Relaxed structures: CdZnS2

Films of CdZnS2 with (11-20) faces were cut to different thicknesses. Each has the bulk's composition, and bare surfaces. Indices refer to the conventional cell of the ordered crystal (P3m1). The in-plane lattice was held at the bulk's, and all atoms relaxed.

The (11-20) surface of CdZnS2 (P3m1), 3.9 Å film, relaxed in PBEsol (VASP):
8
Lattice="6.5315 0 0 0 6.8203 0 0 0 14.9677" pbc="T T F"
S 4.308 5.662 6.213
S 0.811 3.433 6.491
Zn 6.356 5.371 7.101
Cd 3.151 3.722 7.179
Cd 3.151 0.312 7.789
Zn 6.356 1.961 7.867
S 0.811 0.023 8.476
S 4.308 2.251 8.755

The (11-20) surface of CdZnS2 (P3m1), 5.9 Å film, relaxed in PBEsol (VASP):
12
Lattice="6.5315 0 0 0 6.8203 0 0 0 16.9354" pbc="T T F"
S 4.262 5.845 6.272
S 0.718 3.305 6.476
Cd 3.096 3.763 6.774
Zn 6.33 5.308 6.95
Zn 0.093 2.268 8.468
S 4.257 2.311 8.468
S 0.794 6.775 8.468
Cd 3.39 6.768 8.468
Zn 6.33 5.308 9.986
Cd 3.096 3.763 10.162
S 0.718 3.305 10.46
S 4.262 5.845 10.663

The (11-20) surface of CdZnS2 (P3m1), 7.9 Å film, relaxed in PBEsol (VASP):
16
Lattice="6.5315 0 0 0 6.8203 0 0 0 18.9031" pbc="T T F"
S 4.262 5.79 6.173
S 0.715 3.345 6.528
Cd 3.087 3.775 6.898
Zn 6.285 5.325 7.022
Cd 3.312 6.803 8.248
Zn 0.057 2.251 8.437
S 4.24 2.294 8.531
S 0.764 6.792 8.486
S 0.764 3.382 10.417
S 4.24 5.704 10.372
Zn 0.057 5.661 10.466
Cd 3.312 3.393 10.655
Zn 6.285 1.914 11.881
Cd 3.087 0.365 12.005
S 0.715 6.755 12.376
S 4.262 2.38 12.73
